Relaxed structures: NdOCl

A uniaxial stress strained NdOCl along [100]. Positive strain is tensile. The atoms and the rest of the lattice relaxed, so that the only stress is the imposed one.

NdOCl (Cmme), spin-polarized, relaxed in PBE (VASP):
{"group": "Cmme", "cell": {"a": 5.661, "b": 5.696, "c": 6.931}, "sites": [["Cl", "4g", 0, 0.25, 0.6325], ["Nd", "4g", 0, 0.25, 0.1728], ["O", "4a", 0.25, 0, 0]]}

NdOCl (Cmme), -2% uniaxial strain along [100], spin-polarized, relaxed in PBE (VASP):
{"group": "Cmme", "cell": {"a": 5.548, "b": 5.7, "c": 7.034}, "sites": [["Cl", "4g", 0, 0.25, 0.6342], ["Nd", "4g", 0, 0.25, 0.1727], ["O", "4a", 0.25, 0, 0]]}

NdOCl (Cmme), -1% uniaxial strain along [100], spin-polarized, relaxed in PBE (VASP):
{"group": "Cmme", "cell": {"a": 5.604, "b": 5.698, "c": 6.98}, "sites": [["Cl", "4g", 0, 0.25, 0.6333], ["Nd", "4g", 0, 0.25, 0.1728], ["O", "4a", 0.25, 0, 0]]}

NdOCl (Cmme), +1% uniaxial strain along [100], spin-polarized, relaxed in PBE (VASP):
{"group": "Cmme", "cell": {"a": 5.694, "b": 5.718, "c": 6.886}, "sites": [["Cl", "4g", 0, 0.25, 0.3682], ["Nd", "4g", 0, 0.25, 0.8273], ["O", "4a", 0.25, 0, 0]]}

NdOCl (Cmme), +2% uniaxial strain along [100], spin-polarized, relaxed in PBE (VASP):
{"group": "Cmme", "cell": {"a": 5.691, "b": 5.774, "c": 6.846}, "sites": [["Cl", "4g", 0, 0.25, 0.3687], ["Nd", "4g", 0, 0.25, 0.8276], ["O", "4a", 0.25, 0, 0]]}

NdOCl (Cmme), +2% uniaxial strain along [100], other dimensions held, spin-polarized, relaxed in PBE (VASP):
{"group": "Cmme", "cell": {"a": 5.696, "b": 5.774, "c": 6.931}, "sites": [["Cl", "4g", 0, 0.25, 0.3671], ["Nd", "4g", 0, 0.25, 0.829], ["O", "4a", 0.25, 0, 0]]}
